Relaxed structures: CdTe

Films of CdTe were cut with (10-10) or (11-20) faces. Each has the bulk's composition, and bare surfaces. The in-plane lattice was held at the bulk's, and all atoms relaxed.

The (10-10) surface of CdTe (P63mc), 12.1 Å film, relaxed in PBE (GPAW):
12
Lattice="4.6583 0 0 0 7.6394 0 0 0 22.4482" pbc="T T F"
Te 2.329 4.7 6.251
Cd 2.329 7.262 7.203
Cd 0 4.009 7.718
Te 0 1.05 7.909
Te 0 4.855 10.478
Cd 0 0.087 10.627
Cd 2.329 3.906 11.821
Te 2.329 1.036 11.97
Te 2.329 4.87 14.54
Cd 2.329 0.189 14.73
Cd 0 3.442 15.245
Te 0 0.881 16.197
